Relaxed structures: LaNiSb2

Biaxial strain was applied to LaNiSb2 in the (110) plane. Positive strain is tensile. The atoms and the rest of the lattice relaxed, so that the only stress is the imposed one.

LaNiSb2 (P4/nmm), relaxed in r2SCAN+SOC:
{"group": "P4/nmm", "origin": 2, "cell": {"a": 4.424, "c": 10.074}, "sites": [["La", "2c", 0.25, 0.25, 0.7577], ["Ni", "2a", 0.25, 0.75, 0], ["Sb", "2b", 0.25, 0.75, 0.5], ["Sb", "2c", 0.25, 0.25, 0.1239]]}

LaNiSb2 (P4/nmm), relaxed in HSE06:
{"group": "P4/nmm", "origin": 2, "cell": {"a": 4.414, "c": 9.986}, "sites": [["La", "2c", 0.25, 0.25, 0.7579], ["Ni", "2a", 0.25, 0.75, 0], ["Sb", "2b", 0.25, 0.75, 0.5], ["Sb", "2c", 0.25, 0.25, 0.1224]]}

LaNiSb2 (P4/nmm), -0.5% biaxial strain in the (110) plane, relaxed in r2SCAN:
{"group": "Cmme", "cell": {"a": 6.222, "b": 6.28, "c": 10.033}, "sites": [["La", "4g", 0, 0.25, 0.2421], ["Ni", "4a", 0.25, 0, 0], ["Sb", "4b", 0.25, 0, 0.5], ["Sb", "4g", 0, 0.25, 0.8757]]}

LaNiSb2 (P4/nmm), -0.5% biaxial strain in the (110) plane, relaxed in PBEsol:
{"group": "Cmme", "cell": {"a": 6.166, "b": 6.22, "c": 9.79}, "sites": [["La", "4g", 0, 0.25, 0.2398], ["Ni", "4a", 0.25, 0, 0], ["Sb", "4b", 0.25, 0, 0.5], ["Sb", "4g", 0, 0.25, 0.8702]]}

LaNiSb2 (P4/nmm), -0.5% biaxial strain in the (110) plane, relaxed in HSE06:
{"group": "Cmme", "cell": {"a": 6.211, "b": 6.264, "c": 9.936}, "sites": [["La", "4g", 0, 0.25, 0.242], ["Ni", "4a", 0.25, 0, 0], ["Sb", "4b", 0.25, 0, 0.5], ["Sb", "4g", 0, 0.25, 0.877]]}

LaNiSb2 (P4/nmm), +0.5% biaxial strain in the (110) plane, relaxed in r2SCAN:
{"group": "Cmme", "cell": {"a": 6.23, "b": 6.285, "c": 10.134}, "sites": [["La", "4g", 0, 0.25, 0.7577], ["Ni", "4a", 0.25, 0, 0], ["Sb", "4b", 0.25, 0, 0.5], ["Sb", "4g", 0, 0.25, 0.1231]]}

LaNiSb2 (P4/nmm), +0.5% biaxial strain in the (110) plane, relaxed in PBEsol:
{"group": "Cmme", "cell": {"a": 6.174, "b": 6.228, "c": 9.888}, "sites": [["La", "4g", 0, 0.25, 0.7601], ["Ni", "4a", 0.25, 0, 0], ["Sb", "4b", 0.25, 0, 0.5], ["Sb", "4g", 0, 0.25, 0.1284]]}

LaNiSb2 (P4/nmm), +0.5% biaxial strain in the (110) plane, relaxed in HSE06:
{"group": "Cmme", "cell": {"a": 6.221, "b": 6.273, "c": 10.036}, "sites": [["La", "4g", 0, 0.25, 0.7578], ["Ni", "4a", 0.25, 0, 0], ["Sb", "4b", 0.25, 0, 0.5], ["Sb", "4g", 0, 0.25, 0.1217]]}

LaNiSb2 (P4/nmm), +1% biaxial strain in the (110) plane, relaxed in r2SCAN:
{"group": "Cmme", "cell": {"a": 6.204, "b": 6.316, "c": 10.184}, "sites": [["La", "4g", 0, 0.25, 0.7578], ["Ni", "4a", 0.25, 0, 0], ["Sb", "4b", 0.25, 0, 0.5], ["Sb", "4g", 0, 0.25, 0.1226]]}

LaNiSb2 (P4/nmm), +1% biaxial strain in the (110) plane, relaxed in PBEsol:
{"group": "Cmme", "cell": {"a": 6.151, "b": 6.258, "c": 9.937}, "sites": [["La", "4g", 0, 0.25, 0.7601], ["Ni", "4a", 0.25, 0, 0], ["Sb", "4b", 0.25, 0, 0.5], ["Sb", "4g", 0, 0.25, 0.1277]]}

LaNiSb2 (P4/nmm), +1% biaxial strain in the (110) plane, relaxed in r2SCAN+SOC:
{"group": "Cmme", "cell": {"a": 6.206, "b": 6.319, "c": 10.174}, "sites": [["La", "4g", 0, 0.25, 0.7578], ["Ni", "4a", 0.25, 0, 0], ["Sb", "4b", 0.25, 0, 0.5], ["Sb", "4g", 0, 0.25, 0.1227]]}

LaNiSb2 (P4/nmm), +1% biaxial strain in the (110) plane, relaxed in HSE06:
{"group": "Cmme", "cell": {"a": 6.201, "b": 6.304, "c": 10.086}, "sites": [["La", "4g", 0, 0.25, 0.7577], ["Ni", "4a", 0.25, 0, 0], ["Sb", "4b", 0.25, 0, 0.5], ["Sb", "4g", 0, 0.25, 0.121]]}

LaNiSb2 (P4/nmm), +1% biaxial strain in the (110) plane, other dimensions held, relaxed in r2SCAN:
{"group": "Cmme", "cell": {"a": 6.254, "b": 6.316, "c": 10.184}, "sites": [["La", "4g", 0, 0.25, 0.7579], ["Ni", "4a", 0.25, 0, 0], ["Sb", "4b", 0.25, 0, 0.5], ["Sb", "4g", 0, 0.25, 0.1221]]}

LaNiSb2 (P4/nmm), +1% biaxial strain in the (110) plane, other dimensions held, relaxed in PBEsol:
{"group": "Cmme", "cell": {"a": 6.197, "b": 6.258, "c": 9.937}, "sites": [["La", "4g", 0, 0.25, 0.7603], ["Ni", "4a", 0.25, 0, 0], ["Sb", "4b", 0.25, 0, 0.5], ["Sb", "4g", 0, 0.25, 0.1272]]}

LaNiSb2 (P4/nmm), +1% biaxial strain in the (110) plane, other dimensions held, relaxed in HSE06:
{"group": "Cmme", "cell": {"a": 6.242, "b": 6.304, "c": 10.086}, "sites": [["La", "4g", 0, 0.25, 0.7579], ["Ni", "4a", 0.25, 0, 0], ["Sb", "4b", 0.25, 0, 0.5], ["Sb", "4g", 0, 0.25, 0.1206]]}
